Relaxed structures: AuBr

A uniaxial stress strained a sheet of AuBr in its plane, at right angles to a shortest lattice vector. Positive strain is tensile. The atoms and the rest of the lattice relaxed, so that the only stress is the imposed one.

A sheet of AuBr, relaxed in PBEsol (GPAW) (doubtful):
4
Lattice="0.0161 4.1279 0 -4.1272 0.0755 0 0 0 17.0357" pbc="T T F"
Br -2.064 0.038 6.494
Au -1.028 1.051 8.518
Au -3.083 3.153 8.518
Br 0.008 2.064 10.542

A sheet of AuBr, relaxed in LDA (ABINIT):
4
Lattice="0.0132 4.0127 0 -4.012 0.0758 0 0 0 17.0357" pbc="T T F"
Br -2.006 0.038 6.505
Au -1 1.022 8.518
Au -2.999 3.066 8.518
Br 0.007 2.006 10.531

A sheet of AuBr, relaxed in TPSS (VASP):
4
Lattice="-0.0326 4.2081 0 -4.2064 0.1259 0 0 0 17.0357" pbc="T T F"
Br -2.103 0.063 6.49
Au -1.06 1.084 8.518
Au -3.179 3.251 8.518
Br -0.016 2.104 10.546

A sheet of AuBr, +1.5% uniaxial strain in its plane, at right angles to a shortest lattice vector, relaxed in PBEsol (GPAW) (doubtful):
4
Lattice="0.0182 4.0842 0 -4.1879 0.0743 0 0 0 17.0357" pbc="T T F"
Br -2.094 0.037 6.498
Au -1.042 1.04 8.518
Au -3.127 3.119 8.518
Br 0.009 2.042 10.538

A sheet of AuBr, +1.5% uniaxial strain in its plane, at right angles to a shortest lattice vector, relaxed in TPSS (VASP):
4
Lattice="-0.0339 4.1675 0 -4.2679 0.1296 0 0 0 17.0357" pbc="T T F"
Br -2.134 0.065 6.494
Au -1.075 1.074 8.518
Au -3.226 3.223 8.518
Br -0.017 2.084 10.542

A sheet of AuBr, +3% uniaxial strain in its plane, at right angles to a shortest lattice vector, relaxed in PBEsol (GPAW) (doubtful):
4
Lattice="0.0132 4.0469 0 -4.251 0.0765 0 0 0 17.0357" pbc="T T F"
Br -2.126 0.038 6.503
Au -1.059 1.031 8.518
Au -3.178 3.093 8.518
Br 0.007 2.023 10.533

A sheet of AuBr, +3% uniaxial strain in its plane, at right angles to a shortest lattice vector, relaxed in TPSS (VASP):
4
Lattice="-0.0387 4.1287 0 -4.3323 0.1329 0 0 0 17.0357" pbc="T T F"
Br -2.166 0.066 6.498
Au -1.093 1.065 8.518
Au -3.278 3.196 8.518
Br -0.019 2.064 10.538

A sheet of AuBr, +6% uniaxial strain in its plane, at right angles to a shortest lattice vector, relaxed in PBEsol (GPAW) (doubtful):
4
Lattice="0.0104 3.9757 0 -4.3749 0.0779 0 0 0 17.0357" pbc="T T F"
Br -2.187 0.039 6.514
Au -1.091 1.013 8.518
Au -3.273 3.04 8.518
Br 0.005 1.988 10.522

A sheet of AuBr, +6% uniaxial strain in its plane, at right angles to a shortest lattice vector, relaxed in LDA (ABINIT):
4
Lattice="0.0071 3.8531 0 -4.2526 0.0788 0 0 0 17.0357" pbc="T T F"
Br -2.126 0.039 6.522
Au -1.061 0.983 8.518
Au -3.184 2.949 8.518
Br 0.004 1.927 10.514

A sheet of AuBr, +6% uniaxial strain in its plane, at right angles to a shortest lattice vector, relaxed in TPSS (VASP):
4
Lattice="-0.0533 4.0598 0 -4.459 0.1498 0 0 0 17.0357" pbc="T T F"
Br -2.229 0.075 6.506
Au -1.128 1.052 8.518
Au -3.384 3.157 8.518
Br -0.027 2.03 10.529

A sheet of AuBr, +6% uniaxial strain in its plane, at right angles to a shortest lattice vector, other dimensions held, relaxed in PBEsol (GPAW) (doubtful):
4
Lattice="0.0163 4.1278 0 -4.3748 0.0743 0 0 0 17.0357" pbc="T T F"
Br -2.187 0.037 6.546
Au -1.09 1.051 8.518
Au -3.269 3.152 8.518
Br 0.008 2.064 10.49

A sheet of AuBr, +6% uniaxial strain in its plane, at right angles to a shortest lattice vector, other dimensions held, relaxed in TPSS (VASP):
4
Lattice="-0.0321 4.2077 0 -4.4583 0.1274 0 0 0 17.0357" pbc="T T F"
Br -2.229 0.064 6.541
Au -1.123 1.084 8.518
Au -3.368 3.251 8.518
Br -0.016 2.104 10.495
